Computed properties of ScHfZr6 (Amm2)

The starting structure is a calculated one from the Alexandria database (agm005750762).

Method
The geometry is from r2SCAN (VASP, 450 eV cutoff) under symmetry constraints. Single-point runs followed with TM (VASP). Values from PBEsol (VASP) and the machine-learned potential MACE-MPA-0 follow a separate relaxation.

Computing times, on virtual CPUs of a shared Intel Xeon server
Method | k-points | One run
r2SCAN (VASP) | 8×7×7 | not given
r2SCAN (GPAW) | 8×7×7 | 6.5 min on 8 CPUs
PBEsol (VASP) | 8×7×7 | not given
TM (VASP) | 8×7×7 | not given
MACE-MPA-0 | n/a | under 1 s on 1 CPU
One run is the wall time to compute the 8-atom cell from scratch, at fixed geometry with those k-points, plus any analysis of its bands, orbitals and charges, which differs between methods.

TM is Tao and Mo's meta-GGA, which comes from an expansion of the density matrix. The density of states is a broadened average over interpolated bands, and can be 20% or more from the value at the Fermi level itself.

Structure
The crystal is orthorhombic, Amm2 (No. 38), with a = 5.114 Å, b = 6.504 Å, c = 11.243 Å. Its sites are Sc 2a (0, 0, 0.9999); Zr 2b (1/2, 0, 0.8315), 2b (1/2, 0, 0.3339), 4d (0, 0.249, 0.2503), 4e (1/2, 0.253, 0.0826); Hf 2a (0, 0, 0.4994).

Stability
At 0 K, MACE-MPA-0 finds no imaginary vibration in a supercell of 64 atoms.

Properties
Formation energy (eV/atom): r2SCAN gives −0.014, PBEsol gives −0.016, MACE-MPA-0 gives −0.009
Volume per atom (Å³): r2SCAN gives 23.37, PBEsol gives 22.37, MACE-MPA-0 gives 23.22
Bulk modulus (GPa): MACE-MPA-0 gives 92
Density of states within 0.4 eV of E_F (states/eV per atom): r2SCAN gives 0.87, PBEsol gives 1.00, TM gives 0.98

It has no band gap in r2SCAN, and the states at the Fermi level are mainly Zr d.